Relaxed structures: HfZr4N5

In HfZr4N5, one N atom in 15 (site 2 of 3) was replaced by C or O. All runs used one cell of 30 atoms, in which the atoms and the lattice relaxed.

HfZr4N5 (C2/m), relaxed in PBEsol (Quantum ESPRESSO):
{"group": "C2/m", "cell": {"a": 5.555, "b": 16.065, "c": 3.21, "beta": 125.19}, "sites": [["Hf", "2c", 0, 0, 0.5], ["N", "2b", 0, 0.5, 0], ["N", "4g", 0, 0.0974, 0], ["N", "4g", 0, 0.2998, 0], ["Zr", "4h", 0, 0.2, 0.5], ["Zr", "4h", 0, 0.3995, 0.5]]}

C substituting for N (site 2 of 3) in HfZr4N5 (C2/m), 1 in 15, relaxed in PBEsol (Quantum ESPRESSO):
30
Lattice="3.2178 4.5465 0 6.4303 -4.5429 0 1.6089 2.2733 -8.0511" pbc="T T T"
Hf 6.433 2.275 -8.048
N 1.609 2.273 -6.494
N 4.828 2.27 -6.481
N 8.038 2.28 -6.481
Zr 4.824 0.002 -6.444
Zr 8.046 0.008 -6.428
Zr 4.82 4.543 -6.428
Zr 6.434 -2.275 -4.829
N 3.228 -0.005 -4.828
N 6.42 0.009 -4.828
Zr 3.214 2.279 -4.829
Zr 6.433 2.275 -4.83
C 3.218 4.547 -4.828
Zr 4.824 0.002 -3.208
Zr 8.045 0.008 -3.227
N 1.609 2.273 -3.21
N 4.828 2.269 -3.226
N 8.037 2.281 -3.226
Zr 4.821 4.542 -3.227
Zr 6.422 -2.271 -1.618
N 3.219 0.001 -1.563
N 6.429 0.003 -1.563
Zr 3.226 2.275 -1.618
Zr 6.433 2.275 -1.621
N 3.218 4.547 -1.563
N 4.819 -2.27 -0.005
Hf 1.615 0.002 0
Hf 8.034 0.001 0
N 1.609 2.273 -0.009
N 4.829 2.274 -0.005

O substituting for N (site 2 of 3) in HfZr4N5 (C2/m), 1 in 15, relaxed in PBEsol (Quantum ESPRESSO):
30
Lattice="3.2046 4.5385 0 6.4214 -4.5471 0 1.6023 2.2692 -8.0354" pbc="T T T"
Hf 3.196 2.271 -8.025
Hf 9.635 2.259 -8.025
N 3.205 4.538 -8.027
Zr 7.975 -0.019 -6.466
N 1.602 2.269 -6.455
N 4.808 2.274 -6.472
N 8.023 2.256 -6.472
Zr 4.855 4.548 -6.466
Zr 4.813 -0.004 -6.402
Zr 6.427 -2.211 -4.825
N 3.191 -0.017 -4.817
N 6.435 0.009 -4.817
Zr 3.199 2.203 -4.825
Zr 6.415 2.265 -4.823
O 3.205 4.538 -4.816
Zr 4.813 -0.004 -3.231
Zr 7.977 -0.017 -3.163
N 1.602 2.269 -3.238
N 4.806 2.276 -3.216
N 8.025 2.254 -3.216
Zr 4.854 4.547 -3.163
Zr 6.434 -2.28 -1.627
N 3.214 0.002 -1.565
N 6.412 -0.01 -1.565
Zr 3.192 2.272 -1.627
Zr 6.415 2.265 -1.604
N 3.205 4.538 -1.569
N 4.812 -2.279 -0.002
Hf 4.813 -0.004 -0.012
N 4.814 2.27 -0.002
